Relaxed structures: TiMoCN

In TiMoCN, every Mo atom was replaced by Cr or W. Each began in the structure of TiMoCN, and the atoms and the lattice relaxed within its symmetry.

TiWCN (R3m), unstable to distortion according to a learned potential, relaxed in PBE (Quantum ESPRESSO):
{"group": "R3m", "cell": {"a": 3.051, "c": 15.11}, "sites": [["C", "3a", 0, 0, 0.2519], ["N", "3a", 0, 0, 0.7489], ["Ti", "3a", 0, 0, 0.9935], ["W", "3a", 0, 0, 0.5057]]}

TiCrCN (R3m), held on the lattice of TiMoCN, spin-polarized, relaxed in PBE (Quantum ESPRESSO):
{"group": "R3m", "cell": {"a": 3.039, "c": 15.092}, "sites": [["C", "3a", 0, 0, 0.7547], ["Cr", "3a", 0, 0, 0.4937], ["N", "3a", 0, 0, 0.2525], ["Ti", "3a", 0, 0, 0.9991]]}
